Crystal record: Ti2TaCu (I4/mmm)

This crystal was modelled from Ti2TaMn (I4/mmm) by replacing Mn by Cu.

Method
Structure relaxed by PBEsol in the program VASP. Also run on that structure: r2SCAN (GPAW). Relaxed separately: the machine-learned potential PET-OMat-S.

Computing times, on virtual CPUs of a shared Intel Xeon server
Method | k-points | One run
PBEsol (VASP) | 9×9×9 | not given
r2SCAN (GPAW) | 9×9×9 | 18 min on 8 CPUs
PET-OMat-S | n/a | under 1 s on 1 CPU
One run is the wall time to compute the 8-atom cell from scratch, at fixed geometry with those k-points, plus any analysis of its bands, orbitals and charges, which differs between methods.

The cell's proportions changed by 22% as it relaxed. The density of states is a broadened average over interpolated bands, and can be 20% or more from the value at the Fermi level itself.

Structure
data_Ti2TaCu
_symmetry_space_group_name_H-M 'I4/mmm'
_symmetry_Int_Tables_number 139
_cell_length_a 4.026
_cell_length_b 4.026
_cell_length_c 15.379
_cell_angle_alpha 90
_cell_angle_beta 90
_cell_angle_gamma 90
loop_
_atom_site_label
_atom_site_fract_x
_atom_site_fract_y
_atom_site_fract_z
Ti1 0 0.5 0
Ti2 0 0 0.1324
Cu1 0 0.5 0.25
Ta1 0 0 0.3698

Properties
Formation energy (eV/atom): PBEsol gives 0.012, PET-OMat-S gives −0.002
Volume per atom (Å³): PBEsol gives 15.58, PET-OMat-S gives 16.18
Bulk modulus (GPa): PET-OMat-S gives 136
Density of states at E_F (states/eV per atom): PBEsol gives 0.88, r2SCAN gives 0.78

It has no band gap in PBEsol, and the states at the Fermi level are mainly Ti d and Ta d.

Stability
At 0 K, PET-OMat-S finds no imaginary vibration in a supercell of 32 atoms.